Computed properties of CaLaAg4Ge4 (C2/m)

CaLaAg4Ge4 was modelled from CaLaCu4Ge4 (C2/m; itself made from LaCu2Ge2 by substitution) by replacing Cu by Ag.

We optimised the atoms and lattice with plane-wave PBE, keeping the symmetry. For comparison we relaxed it with the machine-learned potential PET-OMAD-S.

Computing times, on virtual CPUs of a shared Intel Xeon (Granite Rapids) server
Method | k-points | One run
PBE | 9×9×4 | 3.3 min on 1 CPU
r2SCAN | 9×9×4 | 2.3 min on 2 CPUs
PET-OMAD-S | n/a | under 1 s on 1 CPU
One run is the wall time to compute the 10-atom cell from scratch, at fixed geometry with those k-points, plus any analysis of its bands, orbitals and charges, which differs between methods.

The density of states is a broadened average over interpolated bands, and can be 20% or more from the value at the Fermi level itself.

Method | Formation energy (eV/atom) | Volume per atom (Å³) | Bulk modulus (GPa) | Density of states at E_F (states/eV per atom)
PBE | −0.395 | 21.17 | n/a | 0.32
PET-OMAD-S | −0.435 | 20.01 | 79 | n/a

It has no band gap in PBE.

At 0 K, PET-OMAD-S finds no imaginary vibration in a supercell of 80 atoms.

The crystal is monoclinic (C2/m). Its primitive cell in extended XYZ format, in Å:
10
Lattice="5.938 -2.192 0.1129 5.938 2.192 0.1129 -3.3518 0 8.0695" pbc="T T T"
Ca -1.676 0 4.035
Ag 0.034 0 7.094
Ag 6.826 0 5.2
Ag 1.699 0 3.095
Ag 8.49 0 1.201
Ge 2.305 0 5.693
Ge 4.572 0 6.649
Ge 3.953 0 1.647
Ge 6.22 0 2.603
La 0 0 0